Relaxed structures: Rb2SCl4Br2

In Rb2SCl4Br2, every S atom was replaced by Se or Te. Each began in the structure of Rb2SCl4Br2, and the atoms and the lattice relaxed within its symmetry.

Rb2SeCl4Br2 (I4/mmm), relaxed in HSE06 (VASP):
{"group": "I4/mmm", "cell": {"a": 7.386, "c": 10.347}, "sites": [["Br", "4e", 0, 0, 0.2475], ["Cl", "8h", 0.2295, 0.2295, 0], ["Rb", "4d", 0, 0.5, 0.25], ["Se", "2a", 0, 0, 0]]}

Rb2SeCl4Br2 (I4/mmm), relaxed in PBEsol (VASP):
{"group": "I4/mmm", "cell": {"a": 7.211, "c": 10.062}, "sites": [["Br", "4e", 0, 0, 0.2549], ["Cl", "8h", 0.2359, 0.2359, 0], ["Rb", "4d", 0, 0.5, 0.25], ["Se", "2a", 0, 0, 0]]}

Rb2SeCl4Br2 (I4/mmm), held on the lattice of Rb2SCl4Br2, relaxed in HSE06 (VASP):
{"group": "I4/mmm", "cell": {"a": 7.306, "c": 10.153}, "sites": [["Br", "4e", 0, 0, 0.2515], ["Cl", "8h", 0.2317, 0.2317, 0], ["Rb", "4d", 0, 0.5, 0.25], ["Se", "2a", 0, 0, 0]]}

Rb2SeCl4Br2 (I4/mmm), held on the lattice of Rb2SCl4Br2, relaxed in PBEsol (VASP):
{"group": "I4/mmm", "cell": {"a": 7.14, "c": 9.842}, "sites": [["Br", "4e", 0, 0, 0.2596], ["Cl", "8h", 0.2379, 0.2379, 0], ["Rb", "4d", 0, 0.5, 0.25], ["Se", "2a", 0, 0, 0]]}

Rb2SeCl4Br2 (I4/mmm), held on the lattice of Rb2SCl4Br2, relaxed in r2SCAN (VASP):
{"group": "I4/mmm", "cell": {"a": 7.211, "c": 9.996}, "sites": [["Br", "4e", 0, 0, 0.257], ["Cl", "8h", 0.2366, 0.2366, 0], ["Rb", "4d", 0, 0.5, 0.25], ["Se", "2a", 0, 0, 0]]}
